Relaxed structures: BaMgAsH

Films of BaMgAsH with (11-20) faces were cut to different thicknesses. Each has the bulk's composition, and bare surfaces. Indices refer to the conventional cell of the ordered crystal (P3m1). The in-plane lattice was held at the bulk's, and all atoms relaxed.

The (11-20) surface of BaMgAsH (P3m1), 4.5 Å film, relaxed in HSE06:
8
Lattice="5.0869 0 0 0 7.8044 0 0 0 15.2508" pbc="T T F"
H 4.248 6.06 5.281
Mg 2.92 6.863 6.272
Ba 0.047 3.774 6.448
As 2.496 1.513 6.897
As 2.496 5.415 8.354
Ba 0.047 7.676 8.803
Mg 2.92 2.961 8.978
H 4.248 2.158 9.97

The (11-20) surface of BaMgAsH (P3m1), 4.5 Å film, relaxed in PBEsol:
8
Lattice="4.862 0 0 0 7.7982 0 0 0 15.2508" pbc="T T F"
H 4.073 6.041 5.199
Mg 2.782 6.873 6.222
Ba 0.03 3.776 6.423
As 2.396 1.506 6.95
As 2.396 5.405 8.301
Ba 0.03 7.675 8.827
Mg 2.782 2.973 9.029
H 4.073 2.142 10.051

The (11-20) surface of BaMgAsH (P3m1), 4.5 Å film, relaxed in r2SCAN:
8
Lattice="5.1237 0 0 0 7.803 0 0 0 15.2508" pbc="T T F"
H 4.299 6.085 5.331
Mg 2.931 6.861 6.288
Ba 0.049 3.757 6.459
As 2.502 1.504 6.898
As 2.502 5.405 8.353
Ba 0.049 7.658 8.792
Mg 2.931 2.96 8.962
H 4.299 2.183 9.919

The (11-20) surface of BaMgAsH (P3m1), 6.8 Å film, relaxed in HSE06:
12
Lattice="5.0869 0 0 0 7.8044 0 0 0 17.5015" pbc="T T F"
H 3.972 5.801 5.504
Ba 0.035 3.614 6.341
As 2.551 1.525 6.504
Mg 2.907 6.81 6.55
Ba 0.291 0.285 8.751
Mg 2.81 2.782 8.751
H 4.8 2.847 8.751
As 2.301 5.413 8.751
As 2.551 1.525 10.998
Mg 2.907 6.81 10.952
Ba 0.035 3.614 11.16
H 3.972 5.801 11.997

The (11-20) surface of BaMgAsH (P3m1), 6.8 Å film, relaxed in PBEsol:
12
Lattice="4.862 0 0 0 7.7982 0 0 0 17.5015" pbc="T T F"
H 3.502 5.619 5.346
Ba 0.124 3.68 6.336
As 2.539 1.538 6.515
Mg 2.762 6.804 6.49
Ba 0.265 0.325 8.751
Mg 2.707 2.828 8.751
H 4.745 2.895 8.751
As 2.273 5.46 8.751
As 2.539 1.538 10.986
Mg 2.762 6.804 11.011
Ba 0.124 3.68 11.165
H 3.502 5.619 12.156

The (11-20) surface of BaMgAsH (P3m1), 6.8 Å film, relaxed in r2SCAN:
12
Lattice="5.1237 0 0 0 7.803 0 0 0 17.5015" pbc="T T F"
H 4.008 5.811 5.524
Ba 0.043 3.607 6.334
As 2.571 1.521 6.515
Mg 2.924 6.808 6.561
Ba 0.29 0.279 8.751
Mg 2.841 2.79 8.751
H 4.813 2.848 8.751
As 2.307 5.408 8.751
Mg 2.924 6.808 10.941
As 2.571 1.521 10.986
Ba 0.043 3.607 11.168
H 4.008 5.811 11.978

The (11-20) surface of BaMgAsH (P3m1), 9.0 Å film, relaxed in HSE06:
16
Lattice="5.0869 0 0 0 7.8044 0 0 0 19.7523" pbc="T T F"
H 4.007 5.787 5.394
Ba 5.061 3.586 6.421
Mg 2.892 6.767 6.426
As 2.52 1.463 6.629
As 2.341 5.337 8.577
Ba 0.163 0.2 8.769
H 4.74 2.759 8.836
Mg 2.784 2.718 8.875
Mg 2.784 6.62 10.877
H 4.74 6.661 10.916
Ba 0.163 4.102 10.984
As 2.341 1.434 11.175
As 2.52 5.365 13.123
Mg 2.892 2.865 13.327
Ba 5.061 7.488 13.331
H 4.007 1.885 14.359

The (11-20) surface of BaMgAsH (P3m1), 9.0 Å film, relaxed in PBEsol:
16
Lattice="4.862 0 0 0 7.7982 0 0 0 19.7523" pbc="T T F"
H 3.703 5.695 5.266
Ba 4.857 3.617 6.421
Mg 2.747 6.761 6.371
As 2.432 1.459 6.637
As 2.308 5.356 8.568
Ba 0.122 0.209 8.784
H 4.632 2.765 8.816
Mg 2.625 2.732 8.87
Mg 2.625 6.631 10.882
H 4.632 6.664 10.936
Ba 0.122 4.108 10.968
As 2.308 1.457 11.184
As 2.432 5.358 13.115
Ba 4.857 7.516 13.331
Mg 2.747 2.861 13.381
H 3.703 1.796 14.486

The (11-20) surface of BaMgAsH (P3m1), 9.0 Å film, relaxed in r2SCAN:
16
Lattice="5.1237 0 0 0 7.803 0 0 0 19.7523" pbc="T T F"
H 4.046 5.801 5.418
Ba 5.105 3.578 6.413
Mg 2.908 6.764 6.442
As 2.541 1.459 6.636
As 2.351 5.334 8.586
Ba 0.168 0.195 8.764
H 4.754 2.758 8.835
Mg 2.813 2.722 8.873
Mg 2.813 6.623 10.879
H 4.754 6.659 10.917
Ba 0.168 4.096 10.988
As 2.351 1.432 11.166
As 2.541 5.361 13.116
Mg 2.908 2.863 13.31
Ba 5.105 7.479 13.339
H 4.046 1.9 14.335
